Orthorhombic Cs2Pb2I3ClBr2 from first principles

Cs2Pb2I3ClBr2 was derived from CsPbCl2Br (P4/mmm; itself made from CsPbI2Br by substitution) by replacing 75% of the Cl by I in an ordered pattern.

The geometry is from PBEsol (Quantum ESPRESSO, 60 Ry cutoff) under symmetry constraints. Single-point runs followed with the hybrid HSE06@PBE (GPAW). Values from the machine-learned potential SevenNet-0 follow a separate relaxation.

Computing times, on virtual CPUs of a shared server
Method | k-points | One run
PBEsol (Quantum ESPRESSO) | 4×4×4 | 3.2 min on 6 CPUs
HSE06@PBE (GPAW) | 2×2×2 | not given
SevenNet-0 | n/a | under 1 s on 1 CPU
One run is the wall time to compute the 10-atom cell from scratch, at fixed geometry with those k-points, plus any analysis of its bands, orbitals and charges, which differs between methods.

A machine-learned potential finds that this structure, once disturbed, distorts and gains at least 20 meV per atom. Spin-orbit coupling is left out of the properties listed below, though the crystal holds I and Pb. The formation energy's elemental references include the Br2 molecule and the I2 molecule.

{"space_group": "Fmmm (No. 69)", "abc_angstrom": [11.723, 11.866, 12.53], "angles": [90, 90, 90], "sites": [["I", "8c", 0, 0.25, 0.25], ["Cl", "4a", 0, 0, 0], ["I", "4b", 0, 0, 0.5], ["Br", "8e", 0.25, 0.25, 0], ["Cs", "8d", 0.25, 0, 0.25], ["Pb", "8h", 0, 0.2367, 0]]}

Property | Method and value
Band gap (eV) | PBEsol gives 1.25, HSE06@PBE gives 1.76
Formation energy (eV/atom) | PBEsol gives −1.312, SevenNet-0 gives −1.309
Volume per atom (Å³) | PBEsol gives 43.57, SevenNet-0 gives 46.86
Bulk modulus (GPa) | SevenNet-0 gives 19

In PBEsol the gap is direct in this ordered cell; the valence edge is mainly I p, Pb s and Br p; the conduction edge is mainly Pb p.

At 0 K, local-orbital PBE+D3 in the program CP2K finds it unstable, with imaginary vibration at the zone centre (down to 34i cm⁻¹).